Relaxed structures: ScInGa2O6

Biaxial strain was applied to ScInGa2O6 in the (0001) plane. Positive strain is tensile. The atoms and the rest of the lattice relaxed, so that the only stress is the imposed one.

ScInGa2O6 (R3), +0.8% biaxial strain in the (0001) plane, relaxed in PBE (VASP):
{"group": "R3", "cell": {"a": 5.319, "c": 14.016}, "sites": [["Ga", "3a", 0, 0, 0.645], ["Ga", "3a", 0, 0, 0.8558], ["In", "3a", 0, 0, 0.3604], ["O", "9b", 0.004, 0.3212, 0.2482], ["O", "9b", 0.0148, 0.7232, 0.7498], ["Sc", "3a", 0, 0, 0.145]]}

ScInGa2O6 (R3), +1.6% biaxial strain in the (0001) plane, relaxed in PBE (VASP):
{"group": "R3", "cell": {"a": 5.361, "c": 13.922}, "sites": [["Ga", "3a", 0, 0, 0.6447], ["Ga", "3a", 0, 0, 0.856], ["In", "3a", 0, 0, 0.3612], ["O", "9b", 0.004, 0.3208, 0.2481], ["O", "9b", 0.0143, 0.7231, 0.7498], ["Sc", "3a", 0, 0, 0.1443]]}

ScInGa2O6 (R3), +2.4% biaxial strain in the (0001) plane, relaxed in PBE (VASP):
{"group": "R3", "cell": {"a": 5.403, "c": 13.832}, "sites": [["Ga", "3a", 0, 0, 0.6444], ["Ga", "3a", 0, 0, 0.8562], ["In", "3a", 0, 0, 0.3619], ["O", "9b", 0.004, 0.3204, 0.248], ["O", "9b", 0.0139, 0.7231, 0.7499], ["Sc", "3a", 0, 0, 0.1437]]}

ScInGa2O6 (R3), +2.4% biaxial strain in the (0001) plane, other dimensions held, relaxed in PBE (VASP):
{"group": "R3", "cell": {"a": 5.403, "c": 14.111}, "sites": [["Ga", "3a", 0, 0, 0.6451], ["Ga", "3a", 0, 0, 0.8555], ["In", "3a", 0, 0, 0.3605], ["O", "9b", 0.0039, 0.3204, 0.2481], ["O", "9b", 0.0141, 0.7226, 0.75], ["Sc", "3a", 0, 0, 0.1446]]}
